Relaxed structures: Pd2TeSe3

In a sheet of Pd2TeSe3, a fraction x of the Se atoms was replaced by S. Every composition used one cell of 6 atoms with 3 of these sites, and the atoms and the in-plane lattice relaxed.

A sheet of Pd2TeSe3, relaxed in PBE (GPAW):
6
Lattice="5.8214 -0.0011 0 -0.0517 6.0271 0 0 0 14.691" pbc="T T F"
Se 3.781 2.199 6.474
Se 2.169 5.21 6.597
Pd 1.561 2.932 7.308
Pd 4.403 5.989 7.3
Se 0.902 0.665 8.01
Te 5.051 3.655 8.186

A sheet of Pd2TeSe2S, relaxed in PBE (GPAW):
6
Lattice="5.7353 -0.0204 0 -0.0712 5.9199 0 0 0 14.7572" pbc="T T F"
Se 3.731 2.163 6.459
S 2.126 5.117 6.747
Pd 1.54 2.914 7.339
Pd 4.285 5.856 7.338
Se 0.912 0.63 8.012
Te 4.94 3.543 8.26

A sheet of Pd2TeSeS2, relaxed in PBE (GPAW):
6
Lattice="5.6963 0 0 -0.0495 5.8618 0 0 0 14.7267" pbc="T T F"
S 3.704 2.156 6.605
Se 2.099 5.094 6.64
Pd 4.383 0.008 7.322
Pd 1.549 2.804 7.347
S 0.881 0.633 7.942
Te 4.921 3.532 8.21

A sheet of Pd2TeS3, relaxed in PBE (GPAW):
6
Lattice="5.6048 -0.0151 0 -0.0646 5.75 0 0 0 14.6962" pbc="T T F"
S 3.655 2.124 6.522
S 2.052 5.005 6.731
Pd 1.527 2.783 7.316
Pd 4.216 5.734 7.299
S 0.895 0.593 7.883
Te 4.806 3.419 8.225
